Relaxed structures: Si3N4

One point defect at a time was put into Si3N4: N vacancy (site 1 of 2); N vacancy (site 2 of 2); Si vacancy. The perfect cell has 42 atoms. Its lattice was held, and the atoms relaxed.

A neutral N vacancy (site 2 of 2) in Si3N4 (P63/m), 42-atom cell, spin-polarized, relaxed in PBEsol (VASP):
41
Lattice="7.627 0 0 -3.8135 6.6052 0 0 0 8.7334" pbc="T T T"
Si 5.195 1.143 0.732
Si 2.225 1.539 0.735
N -1.026 2.168 0.729
N 3.836 2.224 0.74
Si 4.114 3.962 0.712
N 2.47 4.635 0.749
N -1.477 6.394 0.753
N 5.209 0.188 2.183
N 1.387 2.008 2.183
Si -0.216 2.665 2.183
N -0.07 4.386 2.183
Si 1.561 5.058 2.183
Si -1.561 5.339 2.183
Si 5.195 1.143 3.635
Si 2.225 1.539 3.632
N -1.026 2.168 3.638
N 3.836 2.224 3.627
N 2.47 4.635 3.618
N -1.477 6.394 3.614
Si 4.114 3.962 3.655
N 5.219 0.196 5.092
N 1.386 1.996 5.091
Si -0.213 2.688 5.093
N 0.008 4.408 5.08
N 4.855 4.433 5.149
Si 1.613 5.071 5.085
Si -1.379 5.46 5.093
Si 5.195 1.15 6.55
Si 2.219 1.536 6.55
N -1.019 2.174 6.55
N 3.817 2.198 6.55
Si 4.021 3.913 6.55
N 2.433 4.619 6.55
N -1.389 6.417 6.55
N 5.219 0.196 8.008
N 1.386 1.996 8.009
Si -0.213 2.688 8.007
N 0.008 4.408 8.02
N 4.855 4.433 7.951
Si 1.613 5.071 8.015
Si -1.379 5.46 8.007
